CsMgSb (P4/nmm)

CsMgSb was modelled from NaMgSb (P4/nmm) by replacing Na by Cs.

VASP relaxed the cell in r2SCAN, with PBE PAW potentials (Mg, Sb, Cs_sv), a 450 eV cutoff, Gaussian smearing of 0.02 eV. That geometry also served for the hybrid HSE06 (VASP). A copy was also relaxed with PBEsol (VASP).

Computing times, on virtual CPUs of a shared Intel Xeon server
Method | k-points | One run
r2SCAN (VASP) | 5×5×3 | not given
PBEsol (VASP) | 5×5×3 | not given
rSCAN (GPAW) | 5×5×3 | 3.8 min on 2 CPUs
TASK (GPAW) | 5×5×3 | 3 min on 2 CPUs
HSE06 (VASP) | 3×3×2 | not given
HSE12 (VASP) | 3×3×2 | not given
One run is the wall time to compute the 6-atom cell from scratch, at fixed geometry with those k-points, plus any analysis of its bands, orbitals and charges, which differs between methods.

Spin-orbit coupling is left out of the properties listed below, though the crystal holds Sb. For the thermal conductivity, force constants were fitted to randomly displaced supercells, with k-meshes of their own, for the phonons' Boltzmann equation with three-phonon, four-phonon and isotope scattering. The crystal is perfect, ordered and at its 0 K volume, and conduction and scattering by electrons are left out. With r2SCAN or PBEsol, half of about 90 measured crystals came within a fifth and nine in ten within a factor of 2, not counting the softest and most anharmonic, for which no value is given. Where no program gave Born charges under r2SCAN, PBEsol's were used, which in eleven tests changed a value by up to 4%. A learned potential lacks long-range dipole forces, and is typically 10 to 25% from DFT.

Band gap (eV): r2SCAN gives 1.16, HSE06 gives 1.34, PBEsol gives 0.75
Formation energy (eV/atom): r2SCAN gives −0.739, PBEsol gives −0.604
Volume per atom (Å³): r2SCAN gives 36.74, PBEsol gives 35.45
Mean lattice thermal conductivity at 300 K (W/(m K)): r2SCAN gives 2.21

In r2SCAN the gap is indirect; the valence edge is mainly Sb p. TASK in the program GPAW disagrees on the band gap, giving 2.34 eV.

At 0 K, r2SCAN finds no imaginary vibration at the zone centre.

The crystal is tetragonal (P4/nmm). Its primitive cell in POSCAR format:
CsMgSb
1.0
4.9449 0 0
0 4.9449 0
0 0 9.0142
Cs Mg Sb
2 2 2
Direct
0.5 0 0.3552
0 0.5 0.6448
0 0 0
0.5 0.5 0
0.5 0 0.8238
0 0.5 0.1762